Crystal record: ScAlSi2 (P-3m1)

This crystal was derived from YAlSi2 (P-3m1) by replacing Y by Sc.

How was it computed?
We optimised the atoms and lattice with plane-wave PBEsol in our DFT code, keeping the symmetry. For comparison we relaxed it with the hybrid HSE06 (our DFT code), the machine-learned potential PET-OMat-S and r2SCAN (our DFT code).

Computing times, on virtual CPUs of a shared AMD EPYC server
Method | k-points | One run
PBEsol (our DFT code) | 11×11×4 | 22 s on 1 CPU
r2SCAN+SOC (VASP) | 11×11×4 | not given
r2SCAN (our DFT code) | 11×11×4 | 15 s on 1 CPU
OFR2 (VASP) | 11×11×4 | not given
HSE06 (our DFT code) | 9×9×3 | 1.9 min on 4 CPUs
HISS (our DFT code) | 9×9×3 | 2.6 min on 4 CPUs
RPA@r2SCAN (VASP) | n/a | not given
PET-OMat-S | n/a | under 1 s on 1 CPU
One run is the wall time to compute the 8-atom cell from scratch, at fixed geometry with those k-points, plus any analysis of its bands, orbitals and charges, which differs between methods. The RPA's time for a cell covers about twenty starts of its program, on the primitive cell and several k-meshes, which count as one run.

PBEsol: This metal's shear constants change too much with the k-mesh or smearing to give. HSE06 tends to make a metal's bands too wide and its moments too large, so a GGA is often nearer to measurement. The density of states is a broadened average over interpolated bands, and can be 20% or more from the value at the Fermi level itself. A review of the runs doubts the density of states from HSE06 (our DFT code) and HISS (our DFT code), as the k-mesh, or the interpolation on it, may be too coarse.

Where are the atoms?
Trigonal, P-3m1 (No. 164), with a = 4.063 Å, c = 9.750 Å
Al 2d (1/3, 2/3, 0.405)
Si 2d (1/3, 2/3, 0.006), 2d (2/3, 1/3, 0.332)
Sc 2c (0, 0, 0.172)

What does the calculation predict?
Property | PBEsol | HSE06 | PET-OMat-S | r2SCAN
Formation energy (eV/atom) | −0.391 | −0.359 | −0.334 | −0.370
Volume per atom (Å³) | 17.42 | 17.73 | 17.95 | 17.81
Bulk modulus (GPa) | 90 | n/a | 83 | 88
Density of states at E_F (states/eV per atom) | 0.27 | 0.20 | n/a | 0.26
Highest phonon at Γ (cm⁻¹) | 423 | n/a | 399 | 432

It has no band gap in PBEsol. It has none in HSE06 or HISS either.

What is known of its stability?
At 0 K, PBEsol finds no imaginary vibration at the zone centre. The RPA's numerical error is about 5 meV per atom in a crystal with a clear gap and 15 in one without, or at times three times that, so it doesn't resolve smaller differences. In RPA@r2SCAN (VASP), at the PBEsol geometry and so with some strain energy, this crystal's formation energy from the elements is −0.298 eV/atom.